Relaxed structures: Ca3C3Cl2

In Ca3C3Cl2, one Ca atom in 12 (8-fold site) was replaced by Sc, Sr or La. All runs used one cell of 32 atoms, in which the atoms and the lattice relaxed.

Ca3C3Cl2 (Cmcm), relaxed in r2SCAN+D3(BJ)-ATM:
{"group": "Cmcm", "cell": {"a": 3.818, "b": 13.335, "c": 11.474}, "sites": [["C", "4c", 0, 0.2568, 0.25], ["C", "8f", 0, 0.267, 0.1351], ["Ca", "4c", 0, 0.1214, 0.75], ["Ca", "8f", 0, 0.3441, 0.561], ["Cl", "4a", 0, 0, 0], ["Cl", "4c", 0, 0.4708, 0.75]]}

Sc substituting for Ca (8-fold site) in Ca3C3Cl2 (Cmcm), 1 in 12, spin-polarized, relaxed in r2SCAN:
32
Lattice="-1.8959 6.6738 0 7.5818 -0.0005 0 -3.7909 0.0002 -11.5305" pbc="T T T"
Cl 0.008 0.04 -11.406
Ca -3.797 4.624 -10.889
Ca 0.011 4.571 -10.795
C -1.962 3.11 -9.967
C 1.968 3.084 -9.966
Ca -0.001 1.544 -8.648
Sc 3.803 1.969 -8.648
C 1.888 3.239 -8.648
C -1.879 3.269 -8.648
Cl -4.003 6.422 -8.648
Cl 0.214 6.421 -8.648
C -1.962 3.11 -7.329
C 1.968 3.084 -7.33
Ca 0.011 4.571 -6.5
Ca 3.785 4.623 -6.407
Cl 0.008 0.04 -5.89
Cl 1.878 6.513 -5.593
Ca 1.93 2.046 -5.074
Ca -1.929 2.067 -5.069
C -0.006 3.532 -4.24
C 3.793 3.547 -4.164
Ca 1.89 5.033 -2.959
Cl 1.891 0.388 -2.876
Cl 5.681 0.388 -2.889
C -0.003 3.403 -2.922
C 3.788 3.403 -2.843
Ca -1.901 5.033 -2.806
C 0.003 3.547 -1.601
C 3.785 3.531 -1.525
Ca 5.721 2.046 -0.692
Ca 1.862 2.067 -0.696
Cl 5.669 6.513 -0.173

Sc substituting for Ca (8-fold site) in Ca3C3Cl2 (Cmcm), 1 in 12, spin-polarized, relaxed in PBEsol:
32
Lattice="-1.8753 6.6036 0 7.4974 -0.0011 0 -3.7487 0.0005 -11.453" pbc="T T T"
Cl 0.011 0.05 -11.307
Ca -3.753 4.584 -10.827
Ca 0.012 4.518 -10.71
C 1.963 3.049 -9.91
C -1.956 3.074 -9.91
Ca -0.001 1.517 -8.59
Sc 3.762 1.966 -8.59
C -1.851 3.245 -8.59
C 1.862 3.214 -8.59
Cl -3.977 6.369 -8.59
Cl 0.23 6.37 -8.59
C 1.963 3.049 -7.269
C -1.956 3.074 -7.269
Ca 0.012 4.518 -6.469
Ca 3.744 4.583 -6.352
Cl 0.011 0.05 -5.872
Cl 1.851 6.44 -5.547
Ca -1.909 2.04 -5.037
Ca 1.909 2.019 -5.04
C -0.007 3.493 -4.232
C 3.752 3.509 -4.14
Cl 1.868 0.378 -2.856
Cl 5.617 0.377 -2.871
C -0.004 3.356 -2.91
Ca 1.867 4.975 -2.946
C 3.744 3.355 -2.816
Ca -1.882 4.975 -2.781
C 0.003 3.509 -1.586
C 3.742 3.492 -1.495
Ca 1.84 2.039 -0.69
Ca 5.657 2.019 -0.687
Cl 5.599 6.44 -0.18

Sc substituting for Ca (8-fold site) in Ca3C3Cl2 (Cmcm), 1 in 12, spin-polarized, relaxed in r2SCAN+D3(BJ)-ATM:
32
Lattice="-1.887 6.6371 0 7.547 -0.0003 0 -3.7735 0.0002 -11.4933" pbc="T T T"
Cl 0.008 0.038 -11.371
Ca -3.779 4.601 -10.854
Ca 0.01 4.547 -10.758
C -1.952 3.093 -9.937
C 1.959 3.067 -9.937
Ca -0.001 1.534 -8.62
Sc 3.786 1.955 -8.62
C 1.877 3.226 -8.62
C -1.868 3.256 -8.62
Cl -3.985 6.382 -8.62
Cl 0.213 6.383 -8.62
C -1.952 3.093 -7.303
C 1.959 3.067 -7.303
Ca 0.01 4.547 -6.482
Ca 3.768 4.601 -6.386
Cl 0.008 0.038 -5.869
Cl 1.868 6.481 -5.576
Ca 1.921 2.033 -5.057
Ca -1.921 2.051 -5.055
C -0.007 3.512 -4.23
C 3.777 3.528 -4.153
Cl 1.882 0.388 -2.867
Cl 5.655 0.388 -2.879
C -0.003 3.38 -2.913
Ca 1.881 5.007 -2.945
C 3.77 3.38 -2.834
Ca -1.892 5.007 -2.802
C 0.004 3.529 -1.594
C 3.767 3.512 -1.517
Ca 5.695 2.033 -0.69
Ca 1.853 2.051 -0.692
Cl 5.642 6.481 -0.171

Sc substituting for Ca (8-fold site) in Ca3C3Cl2 (Cmcm), 1 in 12, spin-polarized, relaxed in HSE06:
32
Lattice="-1.9001 6.698 0 7.5989 -0.0005 0 -3.7995 0.0002 -11.5288" pbc="T T T"
Cl 0.006 0.043 -11.4
Ca -3.806 4.637 -10.89
Ca 0.013 4.584 -10.801
C -1.964 3.129 -9.962
C 1.972 3.099 -9.961
Ca -0.001 1.551 -8.647
Sc 3.811 1.991 -8.647
C 1.894 3.243 -8.647
C -1.885 3.276 -8.647
Cl 0.211 6.449 -8.647
Cl -4.015 6.46 -8.647
C -1.964 3.129 -7.331
C 1.972 3.099 -7.332
Ca 0.013 4.584 -6.492
Ca 3.793 4.636 -6.404
Cl 0.006 0.043 -5.893
Cl 1.882 6.526 -5.584
Ca -1.933 2.08 -5.072
Ca 1.935 2.056 -5.077
C -0.005 3.54 -4.235
C 3.802 3.557 -4.162
Ca 1.894 5.045 -2.965
Cl 1.895 0.383 -2.876
Cl 5.694 0.383 -2.889
C -0.003 3.419 -2.92
C 3.797 3.419 -2.844
Ca -1.905 5.046 -2.8
C 0.003 3.557 -1.603
C 3.795 3.539 -1.53
Ca 1.866 2.08 -0.693
Ca 5.735 2.056 -0.687
Cl 5.681 6.525 -0.18

Sr substituting for Ca (8-fold site) in Ca3C3Cl2 (Cmcm), 1 in 12, relaxed in r2SCAN:
32
Lattice="-1.9326 6.7376 0 7.7308 0.0001 0 -3.8654 0 -11.5096" pbc="T T T"
Cl 3.867 0.026 -11.464
Ca -3.858 4.617 -10.804
Ca -0.007 4.639 -10.821
C -1.904 3.149 -9.953
C 1.905 3.172 -9.953
Sr 3.863 1.51 -8.632
Ca 0.003 1.681 -8.632
C -1.909 3.282 -8.632
C 1.91 3.306 -8.632
Cl -3.717 6.273 -8.632
Cl -0.151 6.282 -8.632
C -1.904 3.149 -7.312
C 1.905 3.172 -7.311
Ca 3.873 4.617 -6.461
Ca -0.007 4.639 -6.443
Cl 3.867 0.026 -5.801
Cl -1.935 6.725 -5.7
Ca -1.923 2.109 -5.052
Ca 1.923 2.125 -5.048
C -0.003 3.605 -4.188
C 3.868 3.599 -4.207
Cl 1.932 0.391 -2.88
Cl 5.798 0.391 -2.874
C 0 3.474 -2.868
C 3.865 3.474 -2.886
Ca -1.933 5.104 -2.918
Ca 1.932 5.104 -2.837
C 3.863 3.605 -1.567
C 0.003 3.598 -1.548
Ca 1.943 2.109 -0.702
Ca 5.789 2.125 -0.707
Cl 1.93 6.725 -0.055

Sr substituting for Ca (8-fold site) in Ca3C3Cl2 (Cmcm), 1 in 12, relaxed in PBEsol:
32
Lattice="-1.913 6.6672 0 7.6512 -0.0002 0 -3.8256 0.0001 -11.436" pbc="T T T"
Cl 3.827 0.036 -11.378
Ca -0.007 4.598 -10.756
Ca -3.818 4.574 -10.737
C -1.886 3.119 -9.9
C 1.887 3.141 -9.901
Sr 3.823 1.496 -8.577
Ca 0.003 1.674 -8.577
C -1.892 3.26 -8.577
C 1.893 3.283 -8.577
Cl -3.669 6.216 -8.577
Cl -0.159 6.222 -8.577
C -1.886 3.119 -7.254
C 1.887 3.141 -7.253
Ca -0.007 4.598 -6.398
Ca 3.833 4.574 -6.417
Cl 3.827 0.036 -5.776
Cl -1.916 6.645 -5.653
Ca -1.904 2.08 -5.024
Ca 1.904 2.098 -5.018
C -0.004 3.563 -4.173
C 3.829 3.557 -4.191
Cl 1.912 0.378 -2.862
Cl 5.738 0.378 -2.856
C 0 3.426 -2.85
C 3.825 3.426 -2.868
Ca -1.914 5.045 -2.91
Ca 1.912 5.044 -2.808
C 0.003 3.558 -1.527
C 3.822 3.563 -1.545
Ca 1.922 2.08 -0.694
Ca 5.73 2.098 -0.7
Cl 1.91 6.645 -0.065

Sr substituting for Ca (8-fold site) in Ca3C3Cl2 (Cmcm), 1 in 12, relaxed in r2SCAN+D3(BJ)-ATM:
32
Lattice="-1.924 6.7027 0 7.6962 0.0001 0 -3.8481 0 -11.4763" pbc="T T T"
Cl 3.85 0.025 -11.432
Ca -3.841 4.596 -10.774
Ca -0.007 4.619 -10.792
C -1.896 3.135 -9.926
C 1.897 3.157 -9.927
Sr 3.845 1.502 -8.607
Ca 0.003 1.672 -8.607
C -1.901 3.271 -8.607
C 1.902 3.295 -8.607
Cl -3.699 6.24 -8.607
Cl -0.152 6.248 -8.607
C -1.896 3.135 -7.288
C 1.897 3.157 -7.288
Ca -0.007 4.619 -6.423
Ca 3.856 4.596 -6.44
Cl 3.85 0.025 -5.782
Cl -1.927 6.691 -5.684
Ca -1.914 2.095 -5.038
Ca 1.915 2.11 -5.035
C -0.002 3.584 -4.178
C 3.85 3.578 -4.197
Cl 1.924 0.389 -2.872
Cl 5.772 0.389 -2.866
C 0 3.45 -2.86
C 3.848 3.45 -2.878
Ca -1.925 5.077 -2.906
Ca 1.924 5.077 -2.832
C 3.846 3.584 -1.56
C 0.002 3.578 -1.542
Ca 1.934 2.095 -0.7
Ca 5.763 2.11 -0.703
Cl 1.921 6.691 -0.055

Sr substituting for Ca (8-fold site) in Ca3C3Cl2 (Cmcm), 1 in 12, relaxed in HSE06:
32
Lattice="-1.9372 6.7619 0 7.7489 0 0 -3.8745 0 -11.5065" pbc="T T T"
Cl 3.876 0.032 -11.456
Ca -3.866 4.628 -10.801
Ca -0.007 4.65 -10.818
C -1.909 3.161 -9.947
C 1.91 3.184 -9.947
Sr 3.872 1.524 -8.63
Ca 0.003 1.69 -8.63
C -1.913 3.288 -8.63
C 1.915 3.31 -8.63
Cl -3.73 6.303 -8.63
Cl -0.148 6.313 -8.63
C -1.909 3.161 -7.313
C 1.91 3.184 -7.312
Ca 3.883 4.628 -6.458
Ca -0.007 4.65 -6.442
Cl 3.876 0.032 -5.804
Cl -1.94 6.747 -5.696
Ca -1.928 2.12 -5.053
Ca 1.928 2.139 -5.048
C -0.003 3.615 -4.184
C 3.878 3.61 -4.202
Cl 1.937 0.385 -2.88
Cl 5.811 0.385 -2.874
C 0 3.492 -2.868
C 3.874 3.492 -2.885
Ca -1.938 5.117 -2.922
Ca 1.937 5.117 -2.831
C 0.003 3.61 -1.551
C 3.871 3.616 -1.569
Ca 1.947 2.12 -0.7
Ca 5.803 2.139 -0.706
Cl 1.935 6.747 -0.057

La substituting for Ca (8-fold site) in Ca3C3Cl2 (Cmcm), 1 in 12, relaxed in r2SCAN:
32
Lattice="-1.9228 6.7413 0 7.6908 -0.0001 0 -3.8454 0.0001 -11.5387" pbc="T T T"
Cl 0.003 0.012 -11.537
Cl 1.917 6.71 -11.532
Ca -3.84 4.648 -10.907
Ca -0.003 4.615 -10.833
C -1.933 3.144 -9.974
C 1.935 3.151 -9.974
Ca -0.003 1.633 -8.654
La 3.846 1.714 -8.654
C -1.846 3.319 -8.654
C 1.847 3.326 -8.654
Cl -3.777 6.277 -8.654
Cl -0.076 6.315 -8.654
C -1.933 3.144 -7.334
C 1.935 3.151 -7.334
Ca -0.003 4.615 -6.475
Ca 3.851 4.648 -6.401
Cl 0.003 0.012 -5.771
Cl 1.917 6.71 -5.776
Ca -1.932 2.11 -5.058
Ca 1.933 2.115 -5.059
C -0.004 3.593 -4.226
C 3.85 3.603 -4.182
Cl 1.923 0.384 -2.885
Cl 5.768 0.384 -2.884
C 0 3.465 -2.908
C 3.846 3.465 -2.862
Ca -1.923 5.09 -2.884
Ca 1.923 5.09 -2.885
C 0.005 3.603 -1.587
C 3.842 3.593 -1.543
Ca 1.913 2.11 -0.712
Ca 5.778 2.114 -0.711

La substituting for Ca (8-fold site) in Ca3C3Cl2 (Cmcm), 1 in 12, relaxed in PBEsol:
32
Lattice="-1.9023 6.6687 0 7.6086 -0.0002 0 -3.8043 0.0001 -11.4599" pbc="T T T"
Cl 0.005 0.014 -11.457
Cl 1.896 6.666 -11.421
Ca -3.799 4.605 -10.836
Ca -0.004 4.57 -10.762
C -1.919 3.111 -9.917
C 1.92 3.118 -9.917
Ca -0.003 1.622 -8.595
La 3.805 1.685 -8.595
C -1.831 3.294 -8.595
C 1.831 3.301 -8.595
Cl -3.731 6.218 -8.595
Cl -0.081 6.252 -8.595
C -1.919 3.111 -7.273
C 1.92 3.118 -7.273
Ca -0.004 4.57 -6.428
Ca 3.809 4.605 -6.354
Cl 1.896 6.666 -5.769
Cl 0.005 0.014 -5.733
Ca -1.911 2.079 -5.027
Ca 1.912 2.088 -5.025
C -0.004 3.55 -4.211
C 3.81 3.559 -4.163
Cl 1.903 0.367 -2.865
Cl 5.707 0.366 -2.865
C 0.001 3.412 -2.89
Ca -1.902 5.024 -2.879
Ca 1.903 5.024 -2.851
C 3.805 3.412 -2.84
C 0.006 3.559 -1.567
C 3.8 3.55 -1.519
Ca 1.893 2.079 -0.703
Ca 5.716 2.088 -0.705

La substituting for Ca (8-fold site) in Ca3C3Cl2 (Cmcm), 1 in 12, relaxed in r2SCAN+D3(BJ)-ATM:
32
Lattice="-1.9145 6.7069 0 7.6572 -0.0002 0 -3.8286 0.0001 -11.5036" pbc="T T T"
Cl 1.909 6.677 -11.496
Ca -3.823 4.627 -10.875
Ca -0.003 4.595 -10.801
C -1.925 3.129 -9.946
C 1.927 3.137 -9.946
Ca -0.004 1.625 -8.628
La 3.829 1.701 -8.628
C -1.837 3.309 -8.628
C 1.838 3.316 -8.628
Cl -3.757 6.241 -8.628
Cl -0.08 6.281 -8.628
C -1.925 3.129 -7.31
C 1.927 3.137 -7.309
Ca -0.003 4.595 -6.455
Ca 3.834 4.627 -6.38
Cl 0.003 0.012 -5.752
Cl 1.909 6.677 -5.759
Ca -1.923 2.095 -5.043
Ca 1.924 2.101 -5.044
C -0.004 3.575 -4.216
C 3.833 3.582 -4.172
Cl 1.914 0.382 -2.876
Cl 5.743 0.382 -2.875
C 0 3.441 -2.899
C 3.829 3.441 -2.853
Ca -1.914 5.065 -2.877
Ca 1.914 5.064 -2.875
C 0.004 3.582 -1.58
C 3.825 3.575 -1.536
Ca 1.905 2.095 -0.709
Ca 5.753 2.101 -0.708
Cl 3.832 0.012 0.001

La substituting for Ca (8-fold site) in Ca3C3Cl2 (Cmcm), 1 in 12, relaxed in HSE06:
32
Lattice="-1.9263 6.7671 0 7.7038 -0.0004 0 -3.8519 0.0002 -11.54" pbc="T T T"
Cl 0.001 0.023 -11.524
Ca -3.847 4.662 -10.912
Ca -0.002 4.626 -10.833
C -1.936 3.16 -9.971
C 1.938 3.163 -9.971
Ca -0.004 1.634 -8.655
La 3.853 1.748 -8.655
C -1.847 3.328 -8.655
C 1.848 3.331 -8.655
Cl -3.805 6.317 -8.655
Cl -0.055 6.354 -8.655
C -1.936 3.16 -7.339
C 1.938 3.163 -7.339
Ca -0.002 4.626 -6.477
Ca 3.857 4.662 -6.398
Cl 0.001 0.023 -5.786
Cl 1.921 6.706 -5.751
Ca -1.938 2.124 -5.061
Ca 1.939 2.124 -5.065
C -0.004 3.603 -4.224
C 3.856 3.615 -4.178
Cl 1.926 0.382 -2.886
Cl 5.778 0.382 -2.884
C 0 3.484 -2.909
C 3.852 3.484 -2.861
Ca -1.926 5.107 -2.866
Ca 1.925 5.107 -2.904
C 0.004 3.616 -1.592
C 3.848 3.603 -1.546
Ca 1.914 2.124 -0.709
Ca 5.791 2.124 -0.705
Cl 5.773 6.706 -0.019
